Relaxed structures: In

In pure In, a fraction x of the In atoms was replaced by Sn. Every composition used one cell of 4 atoms, and the atoms and the lattice relaxed.

InSn (P4/mmm), relaxed in PBE (VASP):
{"group": "P4/mmm", "cell": {"a": 3.311, "c": 5.069}, "sites": [["In", "1d", 0.5, 0.5, 0.5], ["Sn", "1a", 0, 0, 0]]}
